Relaxed structures: Cu2ZnGeSe4

In Cu2ZnGeSe4, one Zn atom in 4 was replaced by Al, Ga or In. All runs used one cell of 32 atoms, in which the atoms and the lattice relaxed.

Al substituting for Zn in Cu2ZnGeSe4 (I-42m), 1 in 4, relaxed in r2SCAN:
{"group": "I-4m2", "cell": {"a": 7.934, "c": 22.349}, "sites": [["Al", "2a", 0, 0, 0], ["Cu", "16j", 0.247, 0.2504, 0.1257], ["Ge", "4e", 0, 0, 0.2519], ["Ge", "4f", 0, 0.5, 0.0017], ["Se", "8i", 0, 0.2443, 0.9354], ["Se", "8i", 0, 0.2449, 0.1869], ["Se", "8i", 0, 0.249, 0.6843], ["Se", "8i", 0, 0.252, 0.4341], ["Zn", "2b", 0, 0, 0.5], ["Zn", "2c", 0, 0.5, 0.25], ["Zn", "2d", 0, 0.5, 0.75]]}

Al substituting for Zn in Cu2ZnGeSe4 (I-42m), 1 in 4, relaxed in PBEsol:
{"group": "I-4m2", "cell": {"a": 7.91, "c": 22.09}, "sites": [["Al", "2a", 0, 0, 0], ["Cu", "16j", 0.2472, 0.2504, 0.1257], ["Ge", "4e", 0, 0, 0.2518], ["Ge", "4f", 0, 0.5, 0.0018], ["Se", "8i", 0, 0.245, 0.9344], ["Se", "8i", 0, 0.2464, 0.1859], ["Se", "8i", 0, 0.2502, 0.4333], ["Se", "8i", 0, 0.2504, 0.6835], ["Zn", "2b", 0, 0, 0.5], ["Zn", "2c", 0, 0.5, 0.25], ["Zn", "2d", 0, 0.5, 0.75]]}

Al substituting for Zn in Cu2ZnGeSe4 (I-42m), 1 in 4, relaxed in r2SCAN+SOC:
{"group": "I-4m2", "cell": {"a": 7.934, "c": 22.351}, "sites": [["Al", "2a", 0, 0, 0], ["Cu", "16j", 0.2469, 0.2504, 0.1257], ["Ge", "4e", 0, 0, 0.2519], ["Ge", "4f", 0, 0.5, 0.0017], ["Se", "8i", 0, 0.2441, 0.9354], ["Se", "8i", 0, 0.2449, 0.1869], ["Se", "8i", 0, 0.249, 0.6843], ["Se", "8i", 0, 0.2519, 0.4341], ["Zn", "2b", 0, 0, 0.5], ["Zn", "2c", 0, 0.5, 0.25], ["Zn", "2d", 0, 0.5, 0.75]]}

Ga substituting for Zn in Cu2ZnGeSe4 (I-42m), 1 in 4, relaxed in r2SCAN:
{"group": "I-4m2", "cell": {"a": 7.946, "c": 22.306}, "sites": [["Cu", "16j", 0.2475, 0.2501, 0.1256], ["Ga", "2a", 0, 0, 0], ["Ge", "4e", 0, 0, 0.2514], ["Ge", "4f", 0, 0.5, 0.0014], ["Se", "8i", 0, 0.2452, 0.1865], ["Se", "8i", 0, 0.2476, 0.9348], ["Se", "8i", 0, 0.2482, 0.6845], ["Se", "8i", 0, 0.2523, 0.4343], ["Zn", "2b", 0, 0, 0.5], ["Zn", "2c", 0, 0.5, 0.25], ["Zn", "2d", 0, 0.5, 0.75]]}

Ga substituting for Zn in Cu2ZnGeSe4 (I-42m), 1 in 4, relaxed in PBEsol:
{"group": "I-4m2", "cell": {"a": 7.919, "c": 22.062}, "sites": [["Cu", "16j", 0.2478, 0.2503, 0.1256], ["Ga", "2a", 0, 0, 0], ["Ge", "4e", 0, 0, 0.2513], ["Ge", "4f", 0, 0.5, 0.0016], ["Se", "8i", 0, 0.2468, 0.1855], ["Se", "8i", 0, 0.2483, 0.9338], ["Se", "8i", 0, 0.2498, 0.6837], ["Se", "8i", 0, 0.2504, 0.4335], ["Zn", "2b", 0, 0, 0.5], ["Zn", "2c", 0, 0.5, 0.25], ["Zn", "2d", 0, 0.5, 0.75]]}

Ga substituting for Zn in Cu2ZnGeSe4 (I-42m), 1 in 4, relaxed in r2SCAN+SOC:
{"group": "I-4m2", "cell": {"a": 7.946, "c": 22.306}, "sites": [["Cu", "16j", 0.2475, 0.2501, 0.1256], ["Ga", "2a", 0, 0, 0], ["Ge", "4e", 0, 0, 0.2514], ["Ge", "4f", 0, 0.5, 0.0014], ["Se", "8i", 0, 0.2452, 0.1866], ["Se", "8i", 0, 0.2475, 0.9348], ["Se", "8i", 0, 0.2482, 0.6845], ["Se", "8i", 0, 0.2522, 0.4343], ["Zn", "2b", 0, 0, 0.5], ["Zn", "2c", 0, 0.5, 0.25], ["Zn", "2d", 0, 0.5, 0.75]]}

In substituting for Zn in Cu2ZnGeSe4 (I-42m), 1 in 4, relaxed in r2SCAN:
{"group": "I-4m2", "cell": {"a": 7.988, "c": 22.403}, "sites": [["Cu", "16j", 0.2451, 0.2491, 0.373], ["Ge", "4e", 0, 0, 0.2491], ["Ge", "4f", 0, 0.5, 0.0026], ["In", "2a", 0, 0, 0], ["Se", "8i", 0, 0.2451, 0.6867], ["Se", "8i", 0, 0.247, 0.1855], ["Se", "8i", 0, 0.2479, 0.4343], ["Se", "8i", 0, 0.2639, 0.9305], ["Zn", "2b", 0, 0, 0.5], ["Zn", "2c", 0, 0.5, 0.25], ["Zn", "2d", 0, 0.5, 0.75]]}

In substituting for Zn in Cu2ZnGeSe4 (I-42m), 1 in 4, relaxed in PBEsol:
{"group": "I-4m2", "cell": {"a": 7.958, "c": 22.161}, "sites": [["Cu", "16j", 0.2453, 0.2491, 0.373], ["Ge", "4e", 0, 0, 0.2491], ["Ge", "4f", 0, 0.5, 0.0025], ["In", "2a", 0, 0, 0], ["Se", "8i", 0, 0.2467, 0.6858], ["Se", "8i", 0, 0.2471, 0.4336], ["Se", "8i", 0, 0.2488, 0.1846], ["Se", "8i", 0, 0.2638, 0.9294], ["Zn", "2b", 0, 0, 0.5], ["Zn", "2c", 0, 0.5, 0.25], ["Zn", "2d", 0, 0.5, 0.75]]}

In substituting for Zn in Cu2ZnGeSe4 (I-42m), 1 in 4, relaxed in r2SCAN+SOC:
{"group": "I-4m2", "cell": {"a": 7.988, "c": 22.406}, "sites": [["Cu", "16j", 0.2452, 0.2491, 0.373], ["Ge", "4e", 0, 0, 0.2491], ["Ge", "4f", 0, 0.5, 0.0026], ["In", "2a", 0, 0, 0], ["Se", "8i", 0, 0.2452, 0.6867], ["Se", "8i", 0, 0.2471, 0.1855], ["Se", "8i", 0, 0.2478, 0.4343], ["Se", "8i", 0, 0.2639, 0.9305], ["Zn", "2b", 0, 0, 0.5], ["Zn", "2c", 0, 0.5, 0.25], ["Zn", "2d", 0, 0.5, 0.75]]}
